Relaxed structures: PtSSe

Sheets with different numbers of (0001) layers were taken from layered PtSSe, stacked as in the bulk. Indices refer to the conventional cell of the ordered crystal (R-3m). Each sheet stands free in vacuum, and its atoms and in-plane lattice relaxed.

PtSSe (R-3m), relaxed in HSE06+D3 (VASP):
{"group": "R-3m", "cell": {"a": 3.607, "c": 32.494}, "sites": [["Pt", "6c", 0, 0, 0.0765], ["S", "6c", 0, 0, 0.3733], ["Se", "6c", 0, 0, 0.216]]}

PtSSe (R-3m), relaxed in optB88-vdW (CP2K):
{"group": "R-3m", "cell": {"a": 3.671, "c": 32.228}, "sites": [["Pt", "6c", 0, 0, 0.0752], ["S", "6c", 0, 0, 0.3708], ["Se", "6c", 0, 0, 0.2152]]}

A sheet of PtSSe (R-3m), 1 layer, relaxed in HSE06+D3 (VASP):
3
Lattice="3.5922 0 0 -1.7961 3.1109 0 0 0 15.5943" pbc="T T F"
S 0 2.074 6.521
Pt 0 0 7.729
Se 1.796 1.037 9.065

A sheet of PtSSe (R-3m), 1 layer, relaxed in rVV10 (our DFT code):
3
Lattice="3.6738 0 0 -1.8369 3.1816 0 0 0 15.5943" pbc="T T F"
S 0 2.121 6.484
Pt 0 0 7.727
Se 1.837 1.061 9.105

A sheet of PtSSe (R-3m), 1 layer, relaxed in r2SCAN+D3(BJ) (our DFT code):
3
Lattice="3.6053 0 0 -1.8026 3.1222 0 0 0 15.5943" pbc="T T F"
S 0 2.081 6.506
Pt 0 0 7.73
Se 1.803 1.041 9.08

A sheet of PtSSe (R-3m), 1 layer, relaxed in optB88-vdW (CP2K):
3
Lattice="3.6452 0 0 -1.8226 3.1569 0 0 0 15.5943" pbc="T T F"
S 0 2.105 6.484
Pt 0 0 7.722
Se 1.823 1.052 9.11

A sheet of PtSSe (R-3m), 2 layers, relaxed in HSE06+D3 (VASP):
6
Lattice="3.5928 0 0 -1.7964 3.1114 0 0 0 21.2398" pbc="T T F"
S 0 2.074 6.451
Pt 0 0 7.66
Se 1.796 1.037 8.991
Se 0 0 12.249
Pt 1.796 1.037 13.58
S 0 2.074 14.788

A sheet of PtSSe (R-3m), 2 layers, relaxed in rVV10 (our DFT code):
6
Lattice="3.6783 0 0 -1.8391 3.1855 0 0 0 21.2398" pbc="T T F"
S 0 2.124 6.449
Pt 0 0 7.692
Se 1.839 1.062 9.067
Se 0 0 12.172
Pt 1.839 1.062 13.547
S 0 2.124 14.791

A sheet of PtSSe (R-3m), 2 layers, relaxed in r2SCAN+D3(BJ) (our DFT code):
6
Lattice="3.6071 0 0 -1.8036 3.1239 0 0 0 21.2398" pbc="T T F"
S 0 2.083 6.463
Pt 0 0 7.688
Se 1.804 1.041 9.034
Se 0 0 12.206
Pt 1.804 1.041 13.552
S 0 2.083 14.776

A sheet of PtSSe (R-3m), 2 layers, relaxed in optB88-vdW (CP2K):
6
Lattice="3.6492 0 0 -1.8246 3.1603 0 0 0 21.2398" pbc="T T F"
S 0 2.107 6.41
Pt 0 0 7.649
Se 1.825 1.053 9.035
Se 0 0 12.205
Pt 1.825 1.053 13.591
S 0 2.107 14.83

A sheet of PtSSe (R-3m), 4 layers, relaxed in HSE06+D3 (VASP):
12
Lattice="3.6016 0 0 -1.8008 3.1191 0 0 0 31.9021" pbc="T T F"
S 0 2.079 6.402
Pt 0 0 7.606
Se 1.801 1.04 8.931
Se 0 0 12.152
Pt 1.801 1.04 13.482
S 0 2.079 14.67
S 0 0 17.232
Pt 1.801 1.04 18.421
Se 0 2.079 19.75
Se 1.801 1.04 22.971
Pt 0 2.079 24.297
S 0 0 25.5

A sheet of PtSSe (R-3m), 4 layers, relaxed in rVV10 (our DFT code):
12
Lattice="3.6885 0 0 -1.8442 3.1943 0 0 0 31.9021" pbc="T T F"
S 0 2.13 6.429
Pt 0 0 7.669
Se 1.844 1.065 9.037
Se 0 0 12.123
Pt 1.844 1.065 13.502
S 0 2.13 14.728
S 0 0 17.174
Pt 1.844 1.065 18.4
Se 0 2.13 19.779
Se 1.844 1.065 22.865
Pt 0 2.13 24.233
S 0 0 25.473

A sheet of PtSSe (R-3m), 4 layers, relaxed in r2SCAN+D3(BJ) (our DFT code):
12
Lattice="3.6139 0 0 -1.807 3.1297 0 0 0 31.9021" pbc="T T F"
S 0 2.086 6.427
Pt 0 0 7.648
Se 1.807 1.043 8.99
Se 0 0 12.143
Pt 1.807 1.043 13.493
S 0 2.086 14.698
S 0 0 17.205
Pt 1.807 1.043 18.41
Se 0 2.086 19.759
Se 1.807 1.043 22.913
Pt 0 2.086 24.254
S 0 0 25.476

A sheet of PtSSe (R-3m), 4 layers, relaxed in optB88-vdW (CP2K):
12
Lattice="3.6617 0 0 -1.8308 3.1711 0 0 0 31.9021" pbc="T T F"
S 0 2.114 6.382
Pt 0 0 7.615
Se 1.831 1.057 8.994
Se 0 0 12.138
Pt 1.831 1.057 13.528
S 0 2.114 14.746
S 0 0 17.156
Pt 1.831 1.057 18.374
Se 0 2.114 19.764
Se 1.831 1.057 22.908
Pt 0 2.114 24.287
S 0 0 25.52
